Tetragonal Sr2Pd3ZnGe4 from first principles

This crystal was modelled from Sr2Pt3ZnGe4 (P-4m2) by replacing Pt by Pd.

How was it computed?
Our DFT code relaxed the cell in r2SCAN, with our DFT code's soft PAW datasets, plane waves to 500 eV, Gaussian smearing of 0.1 eV. A copy was also relaxed with PBEsol (our DFT code) and the machine-learned potential SevenNet-l3i5.

Computing times, on virtual CPUs of a shared AMD EPYC server
Method | k-points | One run
r2SCAN (our DFT code) | 8×8×3 | 1.7 min on 1 CPU
PBEsol (our DFT code) | 8×8×3 | 54 s on 1 CPU
r2SCAN (our DFT code, second run) | 8×8×3 | 49 s on 1 CPU
MS1 (VASP) | 8×8×3 | not given
HSE06 (our DFT code) | 8×8×3 | 71 s on 8 CPUs
HSE12 (our DFT code) | 8×8×3 | 73 s on 8 CPUs
SevenNet-l3i5 | n/a | under 1 s on 1 CPU
One run is the wall time to compute the 10-atom cell from scratch, at fixed geometry with those k-points, plus any analysis of its bands, orbitals and charges, which differs between methods.

r2SCAN: This metal's shear constants change too much with the k-mesh or smearing to give. The density of states is a broadened average over interpolated bands, and can be 20% or more from the value at the Fermi level itself.

Where are the atoms?
data_Sr2Pd3ZnGe4
_symmetry_space_group_name_H-M 'P-4m2'
_symmetry_Int_Tables_number 115
_cell_length_a 4.378
_cell_length_b 4.378
_cell_length_c 10.358
_cell_angle_alpha 90
_cell_angle_beta 90
_cell_angle_gamma 90
loop_
_atom_site_label
_atom_site_fract_x
_atom_site_fract_y
_atom_site_fract_z
Zn1 0.5 0.5 0
Ge1 0.5 0.5 0.5
Ge2 0 0 0.5
Ge3 0.5 0 0.1308
Sr1 0 0.5 0.2508
Pd1 0 0 0
Pd2 0.5 0 0.3754

What does the calculation predict?
Property | Method and value
Formation energy (eV/atom) | r2SCAN gives −0.639, PBEsol gives −0.651, SevenNet-l3i5 gives −0.628
Volume per atom (Å³) | r2SCAN gives 19.85, PBEsol gives 19.38, SevenNet-l3i5 gives 20.46
Bulk modulus (GPa) | r2SCAN gives 87, PBEsol gives 90, SevenNet-l3i5 gives 75
Density of states at E_F (states/eV per atom) | r2SCAN gives 0.42, PBEsol gives 0.45

It has no band gap in r2SCAN, and the states at the Fermi level are mainly Ge p and Pd d. It has none in HSE06 or HSE12 either.

What is known of its stability?
At 0 K, PBEsol finds no imaginary vibration at the zone centre, though SevenNet-l3i5 finds a vibration that is very soft or unstable.